Computed properties of Sr4Cd4SiGe3 (I4mm)

Sr4Cd4SiGe3 was modelled from CaMgGe (P4/nmm) by replacing Mg by Cd, then replacing 25% of the Ge by Si in an ordered pattern, then replacing Ca by Sr.

Method
The geometry is from r2SCAN (500 eV cutoff) under symmetry constraints. Values from the hybrid HSE06 and PBEsol follow a separate relaxation.

Computing times, on virtual CPUs of a shared Intel Xeon server
Method | k-points | One run
r2SCAN | 5×5×5 | 2.7 min on 1 CPU
PBEsol | 5×5×5 | 72 s on 1 CPU
r2SCAN+SOC | 5×5×5 | 3.4 min on 2 CPUs
HSE06 | 5×5×5 | 90 s on 8 CPUs
HISS+SOC | 5×5×5 | 8.4 min on 16 CPUs
One run is the wall time to compute the 12-atom cell from scratch, at fixed geometry with those k-points, plus any analysis of its bands, orbitals and charges, which differs between methods.

HSE06 tends to make a metal's bands too wide and its moments too large, so a GGA is often nearer to measurement. The density of states is a broadened average over interpolated bands, and can be 20% or more from the value at the Fermi level itself.

Structure
The crystal is tetragonal (I4mm). Its primitive cell in POSCAR format:
Sr4Cd4SiGe3
1.0
-4.5496 4.5496 0
-4.5496 -4.5496 0
4.5496 0 7.5916
Cd Sr Si Ge
4 4 1 3
Direct
0.0002 0.0002 0.9988
0.4986 0.4986 0.9988
0.0002 0.4986 0.9988
0.4986 0.0002 0.9988
0.9156 0.9156 0.3313
0.4151 0.4151 0.3302
0.5844 0.0844 0.6689
0.0844 0.5844 0.6689
0.1378 0.1378 0.7756
0.6337 0.6337 0.7674
0.3657 0.8657 0.2314
0.8657 0.3657 0.2314

Properties
Formation energy (eV/atom): r2SCAN gives −0.496, HSE06 gives −0.449, PBEsol gives −0.457
Volume per atom (Å³): r2SCAN gives 26.19, HSE06 gives 26.38, PBEsol gives 25.30
Bulk modulus (GPa): PBEsol gives 47
Density of states within 0.4 eV of E_F (states/eV per atom): r2SCAN gives 0.20, HSE06 gives 0.17, PBEsol gives 0.26
Shear modulus (GPa): PBEsol gives 30
Debye temperature from elasticity (K): PBEsol gives 256

It has no band gap in r2SCAN. It has none in HSE06 either. The machine-learned potential SevenNet-0 disagrees on the Debye temperature from elasticity, giving 185 K.

Stability
At 0 K, r2SCAN finds no imaginary vibration at the zone centre.